Relaxed structures: Na2NiO2

The amount of Al in strained Na2NiO2 was varied, by putting it in place of one Ni atom in cells of 35 and 20 atoms. In each cell the atoms and the lattice normal to the strained plane relaxed.

Na2NiO2 (Immm), under -0.5% of biaxial strain in the (100) plane (on the ordered crystal's own axes), relaxed in PBEsol (VASP):
{"group": "Immm", "cell": {"a": 2.839, "b": 4.542, "c": 9.367}, "sites": [["Na", "4i", 0, 0, 0.3251], ["Ni", "2a", 0, 0, 0], ["O", "4j", 0, 0.5, 0.3692]]}

Al substituting for Ni in Na2NiO2 (Immm), under -0.5% of biaxial strain in the (100) plane (on the ordered crystal's own axes), 14.3% Al, spin-polarized, relaxed in PBEsol (VASP):
{"group": "C2/m", "cell": {"a": 13.923, "b": 9.367, "c": 7.309, "beta": 116.54}, "sites": [["Al", "2a", 0, 0, 0], ["Na", "4g", 0, 0.3336, 0], ["Na", "8j", 0.0719, 0.1802, 0.7101], ["Na", "8j", 0.1424, 0.3237, 0.4257], ["Na", "8j", 0.2168, 0.1798, 0.1469], ["Ni", "4i", 0.0719, 0.5, 0.7145], ["Ni", "4i", 0.1409, 0, 0.4237], ["Ni", "4i", 0.2168, 0.5, 0.1429], ["O", "4h", 0, 0.3695, 0.5], ["O", "8j", 0.0665, 0.1319, 0.2011], ["O", "8j", 0.1437, 0.3696, 0.9291], ["O", "8j", 0.2143, 0.131, 0.6432]]}

Al substituting for Ni in Na2NiO2 (Immm), under -0.5% of biaxial strain in the (100) plane (on the ordered crystal's own axes), 25% Al, spin-polarized, relaxed in PBEsol (VASP):
{"group": "Fmmm", "cell": {"a": 5.747, "b": 9.083, "c": 18.733}, "sites": [["Al", "4a", 0, 0, 0], ["Na", "8i", 0, 0, 0.1683], ["Na", "8i", 0, 0, 0.3407], ["Na", "16j", 0.25, 0.25, 0.0921], ["Ni", "4b", 0, 0, 0.5], ["Ni", "8f", 0.25, 0.25, 0.25], ["O", "16m", 0, 0.2483, 0.3147], ["O", "16n", 0.2341, 0, 0.0665]]}
